Relaxed structures from a DFT study of P on Zn's site in ZnSe (F-43m)

They can include metastable forms and reference structures, such as a clean host or a free molecule. Learned potentials proposed many of the starting structures, and made any amorphous part.

A periodic cell (PSe27Zn26, charge -1), relaxed in r2SCAN with forces of up to 0.17 eV/Å left:
54
Lattice="-8.4998 0 8.4998 0 8.4998 8.4998 -8.4998 8.4998 0" pbc="T T T"
Zn -2.734 2.772 0.05
Zn -2.838 0.07 2.882
Se -4.258 4.266 4.225
Se -7.114 7.098 4.212
Se -9.891 9.959 4.244
Zn -5.457 0.111 5.565
Zn -2.828 2.854 5.635
Zn -5.716 5.681 5.63
Zn -2.926 8.506 5.59
Zn -8.421 2.782 5.686
Zn -11.29 5.632 5.678
Zn -8.509 8.525 5.658
Zn -0.519 6.223 6.238
Se -7.067 4.236 7.094
Se -9.893 7.076 7.088
Se -4.294 7.058 7.067
Se -7.077 9.926 7.081
Se -12.707 9.969 7.108
Se -10.01 12.721 7.154
P -0.264 7.785 8.015
Zn -14.05 5.678 8.418
Zn -8.492 5.663 8.517
Zn -11.314 8.51 8.492
Zn -5.68 8.497 8.493
Zn -8.493 11.342 8.492
Zn -3.013 5.569 8.552
Zn -14.228 11.28 8.585
Se -7.089 12.829 9.843
Se -9.874 4.228 9.944
Se -12.748 7.11 9.904
Se -7.055 7.06 9.939
Se -15.677 9.903 9.864
Se -9.891 9.914 9.931
Se -4.259 9.921 9.913
Se -12.839 12.684 10
Se -10.169 15.484 9.99
Zn -14.245 8.587 11.243
Zn -11.341 5.662 11.284
Zn -8.464 8.497 11.334
Zn -11.339 11.315 11.346
Zn -5.683 11.414 11.259
Zn -8.554 14.188 11.317
Zn -16.8 11.372 11.361
Zn -14.224 14.116 11.456
Se -9.967 7.111 12.697
Se -12.808 9.925 12.727
Se -7.014 9.928 12.702
Se -12.653 15.548 12.725
Se -9.877 12.675 12.773
Se -15.679 12.83 12.865
Zn -14.207 11.41 14.108
Se -15.165 15.423 15.193
Se -9.882 9.757 15.557
Se -12.639 12.641 15.581

A periodic cell (PSe27Zn26, charge +2, net moment 1 μB), relaxed in r2SCAN with forces of up to 0.11 eV/Å left:
54
Lattice="-8.4998 0 8.4998 0 8.4998 8.4998 -8.4998 8.4998 0" pbc="T T T"
Zn -5.624 5.641 0.048
Zn -2.881 2.885 0.099
Zn -5.654 2.878 2.828
Zn -2.841 5.68 2.843
Zn -2.898 0.07 2.908
Zn -0.111 2.895 2.89
Zn -8.465 5.636 2.879
Zn -5.635 8.426 2.865
Se -4.227 4.247 4.259
Se -7.087 7.076 4.262
Se -9.904 9.901 4.282
Zn -5.586 0.099 5.594
Zn -8.386 2.892 5.613
Zn -0.05 5.639 5.623
Zn -2.865 8.426 5.633
Zn -11.324 5.686 5.681
Zn -5.641 5.679 5.65
Zn -8.49 8.503 5.699
Zn -5.692 11.323 5.679
Zn -11.306 11.364 5.675
Se -7.075 4.28 7.083
Se -9.912 7.08 7.084
Se -4.253 7.081 7.097
Se -12.702 9.917 7.086
Se -7.08 9.91 7.096
Se -9.889 12.756 7.109
Zn -5.608 2.893 8.394
Zn -2.878 5.633 8.466
Zn -8.495 5.715 8.496
Zn -11.297 8.51 8.504
Zn -5.684 8.511 8.503
Zn -8.491 11.327 8.508
P -8.476 16.962 8.499
Se -15.654 9.868 9.825
Se -9.906 4.278 9.909
Se -12.727 7.087 9.908
Se -7.079 7.087 9.917
Se -9.906 9.919 9.919
Se -4.265 9.911 9.926
Se -12.763 12.725 9.933
Se -7.087 12.76 9.914
Se -9.982 15.575 9.983
Zn -5.69 5.685 11.32
Zn -8.494 8.518 11.306
Zn -11.326 11.325 11.32
Se -9.898 7.089 12.734
Se -7.066 9.922 12.718
Se -15.573 12.732 12.744
Se -12.748 9.909 12.754
Se -9.927 12.72 12.771
Se -12.754 15.552 12.759
Se -15.533 15.626 15.538
Se -12.739 12.727 15.574
Se -9.795 9.837 15.683

A periodic cell (PSe27Zn26, net moment 1 μB), relaxed in r2SCAN:
54
Lattice="-8.4998 0 8.4998 0 8.4998 8.4998 -8.4998 8.4998 0" pbc="T T T"
Zn -2.83 2.866 0.072
Zn -5.683 2.923 2.82
Zn -8.525 5.696 2.876
Zn -2.9 0.112 2.954
Se -4.246 4.293 4.254
Se -7.095 7.109 4.256
Se -9.907 9.979 4.286
Zn -5.543 0.106 5.601
Zn -2.877 8.494 5.624
Zn -8.431 2.862 5.67
Zn -2.808 2.922 5.693
Zn -11.306 5.669 5.691
Zn -5.676 5.704 5.669
Zn -8.504 8.536 5.673
Se -7.067 4.266 7.102
Se -9.906 7.1 7.091
Se -4.262 7.103 7.099
Se -7.084 9.945 7.096
Se -12.713 9.977 7.093
Se -9.894 12.83 7.106
P -0.436 7.953 8.069
Zn -14.119 5.694 8.476
Zn -8.496 5.69 8.504
Zn -2.902 5.658 8.534
Zn -11.325 8.535 8.495
Zn -5.676 8.534 8.509
Zn -8.5 11.38 8.499
Zn -14.232 11.281 8.55
Se -15.687 9.823 9.811
Se -9.897 4.267 9.937
Se -12.742 7.11 9.907
Se -7.072 7.095 9.927
Se -9.902 9.944 9.916
Se -4.273 9.951 9.943
Se -12.794 12.706 9.927
Se -7.099 12.828 9.9
Se -10.137 15.55 10.101
Zn -11.329 5.706 11.327
Zn -8.489 8.532 11.325
Zn -14.237 8.551 11.262
Zn -16.946 11.282 11.269
Zn -11.345 11.339 11.338
Zn -14.162 14.17 11.337
Se -9.899 7.104 12.742
Se -12.78 9.905 12.718
Se -7.057 9.948 12.729
Se -15.573 12.708 12.708
Se -9.911 12.716 12.778
Se -12.728 15.563 12.767
Zn -8.462 5.662 14.103
Zn -14.16 11.34 14.154
Se -15.389 15.548 15.368
Se -9.945 9.918 15.562
Se -12.718 12.716 15.586
